Relaxed structures from a DFT study of 3C-SiC (F-43m) with B on 1.56% of the C sites (7.6×10²⁰ cm⁻³); periodic array of neutral dopants, at the undoped r2SCAN lattice

They can include metastable forms, forms that only their symmetry keeps from distorting, and reference structures, such as a clean host or a free molecule. Many lattices were held, and may come from another functional.

A doped cell (1 B, 63 C and 64 Si atoms), relaxed in r2SCAN on the undoped crystal's lattice:
128
Lattice="0 8.7134 8.7134 8.7134 0 8.7134 8.7134 8.7134 0" pbc="T T T"
Si 2.179 2.178 0
Si 4.357 4.357 0
Si 6.536 6.535 0
C 1.09 1.108 1.108
C 3.268 3.269 1.09
C 5.445 5.445 1.09
C 7.606 7.624 1.108
Si 2.179 0 2.178
Si -0.001 2.185 2.185
Si 4.356 2.178 2.178
Si 2.179 4.357 2.178
Si 6.535 4.357 2.178
Si 4.357 6.535 2.178
Si 8.713 6.535 2.178
Si 6.529 8.715 2.185
C 3.268 1.09 3.269
C 1.09 3.268 3.268
C 5.446 3.268 3.268
C 3.268 5.445 3.266
C 7.623 5.445 3.269
C 5.446 7.623 3.268
C 9.803 7.624 3.267
C 7.623 9.804 3.269
Si 4.357 0 4.357
Si 2.179 2.178 4.357
Si 6.535 2.178 4.357
Si -0.001 4.351 4.351
Si 4.356 4.357 4.357
Si 8.713 4.357 4.357
Si 2.179 6.535 4.357
Si 6.535 6.535 4.357
Si 10.891 6.535 4.356
Si 4.363 8.715 4.351
Si 8.714 8.713 4.356
Si 6.535 10.892 4.357
C 5.445 1.09 5.445
C 3.268 3.266 5.445
C 7.623 3.269 5.445
C 1.09 5.427 5.427
C 5.447 5.445 5.445
C 9.803 5.446 5.446
C 3.286 7.624 5.427
C 7.624 7.625 5.446
C 11.981 7.624 5.446
C 5.447 9.804 5.445
C 9.802 9.803 5.446
C 7.623 11.98 5.445
Si 6.536 0 6.535
Si 4.357 2.178 6.535
Si 8.713 2.178 6.535
Si 2.179 4.357 6.535
Si 6.535 4.357 6.535
Si 10.891 4.356 6.535
Si 4.356 6.535 6.535
Si 8.713 6.535 6.535
Si 13.07 6.535 6.535
Si 6.535 8.713 6.535
Si 10.892 8.714 6.535
Si 4.363 10.898 6.534
Si 8.714 10.892 6.535
Si 6.529 13.064 6.534
C 7.606 1.108 7.624
C 5.446 3.268 7.623
C 9.803 3.267 7.624
C 3.286 5.427 7.624
C 7.624 5.446 7.625
C 11.981 5.446 7.624
B 1.089 7.624 7.624
C 5.445 7.624 7.624
C 9.803 7.624 7.624
C 14.16 7.624 7.624
C 3.286 9.821 7.625
C 7.624 9.803 7.624
C 11.981 9.803 7.625
C 5.446 11.981 7.625
C 9.803 11.981 7.624
C 7.606 14.141 7.625
Si 6.529 2.185 8.715
Si 4.363 4.351 8.715
Si 8.714 4.356 8.713
Si 6.535 6.535 8.713
Si 10.892 6.535 8.714
Si 4.356 8.714 8.714
Si 8.713 8.714 8.714
Si 13.07 8.713 8.713
Si 17.402 8.738 8.738
Si 6.535 10.892 8.714
Si 10.891 10.892 8.713
Si 8.713 13.071 8.714
Si 10.916 15.224 8.738
C 7.623 3.269 9.804
C 5.447 5.445 9.804
C 9.802 5.446 9.803
C 3.286 7.625 9.821
C 7.624 7.624 9.803
C 11.981 7.625 9.803
C 5.447 9.803 9.803
C 9.803 9.803 9.803
C 14.158 9.804 9.804
C 7.623 11.98 9.803
C 11.982 11.98 9.804
C 9.802 14.141 9.821
Si 6.535 4.357 10.892
Si 4.363 6.534 10.898
Si 8.714 6.535 10.892
Si 6.535 8.714 10.892
Si 10.891 8.713 10.892
Si 8.713 10.892 10.892
Si 13.07 10.892 10.892
Si 10.893 13.064 10.898
C 7.623 5.445 11.98
C 5.446 7.625 11.981
C 9.803 7.624 11.981
C 7.623 9.803 11.98
C 11.982 9.804 11.98
C 9.802 11.981 11.981
C 14.159 11.981 11.981
C 11.982 14.158 11.982
Si 6.529 6.534 13.064
Si 8.713 8.714 13.071
Si 10.893 10.898 13.064
Si 13.07 13.07 13.07
C 7.606 7.625 14.141
C 9.802 9.821 14.141
C 11.982 11.982 14.158
C 14.158 14.158 14.158
Si 10.916 8.738 15.224
Si 17.402 15.224 15.224

A doped cell (1 B, 63 C and 64 Si atoms, net moment 0.9 μB), relaxed in r2SCAN on the undoped crystal's lattice:
128
Lattice="0 8.7134 8.7134 8.7134 0 8.7134 8.7134 8.7134 0" pbc="T T T"
Si 2.179 2.178 0
Si 4.357 4.357 0.001
Si 6.535 6.535 0
C 1.09 1.108 1.108
C 3.268 3.269 1.09
C 5.445 5.445 1.09
C 7.606 7.623 1.108
Si 2.179 0 2.178
Si -0.002 2.185 2.185
Si 4.357 2.178 2.178
Si 2.179 4.357 2.178
Si 6.535 4.357 2.178
Si 4.357 6.534 2.178
Si 8.713 6.535 2.178
Si 6.529 8.715 2.185
C 3.268 1.09 3.269
C 1.09 3.268 3.268
C 5.446 3.268 3.268
C 3.268 5.445 3.266
C 7.623 5.445 3.269
C 5.446 7.623 3.268
C 9.803 7.624 3.267
C 7.623 9.804 3.269
Si 4.357 0.001 4.357
Si 2.179 2.178 4.357
Si 6.535 2.178 4.357
Si -0.002 4.35 4.35
Si 4.357 4.357 4.357
Si 8.713 4.357 4.357
Si 2.179 6.535 4.357
Si 6.535 6.534 4.357
Si 10.891 6.535 4.356
Si 4.363 8.715 4.35
Si 8.714 8.713 4.356
Si 6.535 10.891 4.357
C 5.445 1.09 5.445
C 3.268 3.266 5.445
C 7.623 3.269 5.445
C 1.09 5.427 5.427
C 5.447 5.445 5.445
C 9.803 5.446 5.446
C 3.286 7.623 5.427
C 7.624 7.624 5.446
C 11.981 7.624 5.446
C 5.447 9.804 5.445
C 9.802 9.803 5.446
C 7.623 11.98 5.445
Si 6.535 0 6.535
Si 4.357 2.178 6.534
Si 8.713 2.178 6.535
Si 2.179 4.357 6.535
Si 6.535 4.357 6.534
Si 10.891 4.356 6.535
Si 4.356 6.535 6.535
Si 8.713 6.535 6.535
Si 13.07 6.535 6.535
Si 6.535 8.713 6.535
Si 10.892 8.713 6.535
Si 4.363 10.898 6.533
Si 8.714 10.892 6.535
Si 6.529 13.064 6.533
C 7.606 1.108 7.623
C 5.446 3.268 7.623
C 9.803 3.267 7.624
C 3.286 5.427 7.623
C 7.624 5.446 7.624
C 11.981 5.446 7.624
B 1.089 7.624 7.624
C 5.445 7.624 7.624
C 9.803 7.624 7.624
C 14.16 7.624 7.624
C 3.286 9.821 7.625
C 7.624 9.803 7.624
C 11.981 9.803 7.624
C 5.446 11.981 7.625
C 9.803 11.981 7.624
C 7.606 14.141 7.625
Si 6.529 2.185 8.715
Si 4.363 4.35 8.715
Si 8.714 4.356 8.713
Si 6.535 6.535 8.713
Si 10.892 6.535 8.713
Si 4.356 8.714 8.714
Si 8.713 8.713 8.713
Si 13.07 8.713 8.713
Si 17.401 8.74 8.74
Si 6.535 10.892 8.714
Si 10.891 10.892 8.713
Si 8.713 13.07 8.714
Si 10.918 15.222 8.74
C 7.623 3.269 9.804
C 5.447 5.445 9.804
C 9.802 5.446 9.803
C 3.286 7.625 9.821
C 7.624 7.624 9.803
C 11.981 7.624 9.803
C 5.447 9.803 9.803
C 9.803 9.803 9.803
C 14.158 9.804 9.804
C 7.623 11.98 9.803
C 11.982 11.98 9.804
C 9.802 14.141 9.821
Si 6.535 4.357 10.891
Si 4.363 6.533 10.898
Si 8.714 6.535 10.892
Si 6.535 8.714 10.892
Si 10.891 8.713 10.892
Si 8.713 10.892 10.892
Si 13.07 10.891 10.891
Si 10.893 13.064 10.898
C 7.623 5.445 11.98
C 5.446 7.625 11.981
C 9.803 7.624 11.981
C 7.623 9.803 11.98
C 11.982 9.804 11.98
C 9.801 11.981 11.981
C 14.159 11.981 11.981
C 11.982 14.158 11.982
Si 6.529 6.533 13.064
Si 8.713 8.714 13.07
Si 10.893 10.898 13.064
Si 13.07 13.07 13.07
C 7.606 7.625 14.141
C 9.802 9.821 14.141
C 11.982 11.982 14.158
C 14.158 14.158 14.158
Si 10.918 8.74 15.222
Si 17.401 15.222 15.222
